Crystal record: WRh3 (Pm-3m)

WRh3 was derived from VRh3 (Pm-3m) by replacing V by W.

Method
The geometry is from r2SCAN (our DFT code, 500 eV cutoff) under symmetry constraints. Values from PBEsol (our DFT code) follow a separate relaxation.

Computing times, on virtual CPUs of a shared AMD EPYC server
Method | k-points | One run
r2SCAN (our DFT code) | 11×11×11 | 19 s on 1 CPU
PBEsol (our DFT code) | 11×11×11 | 13 s on 1 CPU
SCAN (VASP) | 11×11×11 | not given
HSE06 (our DFT code) | 9×9×9 | 29 s on 4 CPUs
RPA@r2SCAN (VASP) | n/a | not given
PBEsol+DMFT (w2dynamics) | 18×18×18 | not given
One run is the wall time to compute the 4-atom cell from scratch, at fixed geometry with those k-points, plus any analysis of its bands, orbitals and charges, which differs between methods. The RPA's time for a cell covers about twenty starts of its program, on the primitive cell and several k-meshes, which count as one run. DMFT's k-points and times are for primitive cells, which can have fewer atoms, and one run covers its bands and all the iterations of its loop.

The plasma energy is the unscreened one, from the bands' slopes on the Fermi surface, which was sampled on a fine grid of its own, and not on the k-mesh. It is not the plasmon's energy, which is shifted by transitions between bands. Among metals that have been measured, Drude fits to optical data mostly come within 10% of such values for simple and noble metals. They are up to about 40% lower for transition metals and their compounds, and lower still for strongly correlated ones. Spin-orbit coupling can matter with W: in tests on metals with 5d elements, it lowered the plasma energy by 5% typically and 17% at most. The resistivity is only the part that phonons cause in a perfect, ordered crystal, by the Boltzmann equation with harmonic phonons and no thermal expansion. In tests, half of 74 compounds measured 1.1 to 2 times r2SCAN's value, or 1.2 to 2.1 times PBEsol's, in part from their defects. A quarter measured more, carbides often several times as much, and a few about a third less than was computed. Spin-orbit coupling is left out, and can matter with W: in tests with Ta, W, Re, Ir and Pt, leaving it out put the resistivity 4 to 36% low.

Structure
The crystal is cubic, Pm-3m (No. 221), with a = 3.834 Å. Its sites are W 1a (0, 0, 0); Rh 3c (0, 1/2, 1/2).

Properties
Property | Method and value
Formation energy (eV/atom) | r2SCAN gives −0.225, PBEsol gives −0.245
Volume per atom (Å³) | r2SCAN gives 14.08, PBEsol gives 13.90
Resistivity from phonons at 300 K (mean over directions), in μΩ cm | r2SCAN gives 17.7, PBEsol gives 16.5
Drude plasma energy (mean over directions), in eV | r2SCAN gives 5.40, PBEsol gives 5.32

It has no band gap in r2SCAN, and the states at the Fermi level are mainly Rh d and W d. It has none in HSE06 either. The hybrid sX-LDA in the program VASP has no result, as it failed a test of convergence. Dynamical mean-field theory (PBEsol+DMFT in w2dynamics; U = 4.5 eV and J = 0.67 eV on Rh d) describes the paramagnet at 600 K. Such results depend on U and J. The paramagnet is a Fermi liquid. It has a mass enhancement of 1.1 and no large unscreened d moment.

Experiment
A sample of this composition has been made, with a cell that fits P63/mmc (quoted by Giessen et al., 1966).

Stability
At 0 K, r2SCAN finds no imaginary vibration in a supercell of 256 atoms. The RPA's numerical error is about 5 meV per atom in a crystal with a clear gap and 15 in one without, or at times three times that, so it doesn't resolve smaller differences. In RPA@r2SCAN (VASP), at the r2SCAN geometry, this crystal's formation energy from the elements is −0.205 eV/atom.